Crystal record: LuTaS2 (R-3m)

This crystal was built from YTaS2 (R-3m; itself made from ZrC by substitution) by replacing Y by Lu.

The geometry is from PBE (VASP, 450 eV cutoff) under symmetry constraints.

Computing times, on virtual CPUs of a shared server
Method | k-points | One run
PBE (VASP) | 11×11×11 | 5.3 min on 1 CPU
One run is the wall time to compute the 4-atom cell from scratch, at fixed geometry with those k-points, plus any analysis of its bands, orbitals and charges, which differs between methods.

A machine-learned potential finds that this structure, once disturbed, distorts and gains at least 130 meV per atom. The density of states is a broadened average over interpolated bands, and can be 20% or more from the value at the Fermi level itself. The formation energy's elemental references include the S8 molecule. The Fermi velocity is from interpolated bands, which at times puts it 10 to 20% too low.

{"space_group": "R-3m (No. 166, hexagonal axes)", "abc_angstrom": [3.737, 3.737, 17.405], "angles": [90, 90, 120], "sites": [["S", "6c", 0, 0, 0.255], ["Lu", "3b", 0, 0, 0.5], ["Ta", "3a", 0, 0, 0]]}

Property | PBE
Formation energy (eV/atom) | −0.984
Volume per atom (Å³) | 17.54
Density of states at E_F (states/eV per atom) | 0.69
Mean Fermi velocity (10⁵ m/s) | 4.8

It has no band gap in PBE, and the states at the Fermi level are mainly Ta d. The machine-learned potential PET-OMAD-S has no result, as its relaxation didn't settle in 90 steps.